Computed properties of La2Au3Al4Ge (P-4m2)

The starting structure is a calculated one from the Alexandria database (agm004511731).

Method
Our DFT code relaxed the cell in r2SCAN, with our DFT code's soft PAW datasets, plane waves to 500 eV, Gaussian smearing of 0.1 eV. That geometry also served for the hybrid HSE12+SOC (our DFT code). A copy was also relaxed with PBEsol (our DFT code) and the machine-learned potential PET-OMat-S.

Computing times, on virtual CPUs of a shared AMD EPYC server
Method | k-points | One run
r2SCAN (our DFT code) | 7×7×3 | 54 s on 1 CPU
r2SCAN (GPAW) | 7×7×3 | not given
PBEsol (our DFT code) | 7×7×3 | 23 s on 1 CPU
r2SCAN+SOC (our DFT code) | 7×7×3 | 94 s on 1 CPU
r2SCAN-L (VASP) | 7×7×3 | not given
HSE12+SOC (our DFT code) | 7×7×3 | 2.7 min on 16 CPUs
HSE06 (our DFT code) | 7×7×3 | 71 s on 4 CPUs
PET-OMat-S | n/a | under 1 s on 1 CPU
One run is the wall time to compute the 10-atom cell from scratch, at fixed geometry with those k-points, plus any analysis of its bands, orbitals and charges, which differs between methods.

HSE12+SOC tends to make a metal's bands too wide and its moments too large, so a GGA is often nearer to measurement. HSE12 is a refit of the screened hybrid HSE06, with more exact exchange. The density of states is a broadened average over interpolated bands, and can be 20% or more from the value at the Fermi level itself. The k-mesh alone can make changes of about 3% in the density of states, so its trend here is hardly resolved.

Structure
Tetragonal, P-4m2 (No. 115), with a = 4.461 Å, c = 10.395 Å
Al 1c (1/2, 1/2, 1/2), 1d (0, 0, 1/2), 2g (1/2, 0, 0.1311)
Ge 1b (1/2, 1/2, 0)
La 2g (0, 1/2, 0.2477)
Au 1a (0, 0, 0), 2g (1/2, 0, 0.3718)

Properties
Property | Method and value
Formation energy (eV/atom) | r2SCAN gives −0.791, PBEsol gives −0.753, PET-OMat-S gives −0.752
Volume per atom (Å³) | r2SCAN gives 20.68, PBEsol gives 20.25, PET-OMat-S gives 20.98
Density of states at E_F (states/eV per atom) | r2SCAN gives 0.36, PBEsol gives 0.38, HSE12+SOC gives 0.29

It has no band gap in r2SCAN. It has none in HSE12+SOC or HSE06 either.

Stability
At 0 K, PBEsol finds it unstable, with imaginary vibration at the zone centre (down to 42i cm⁻¹).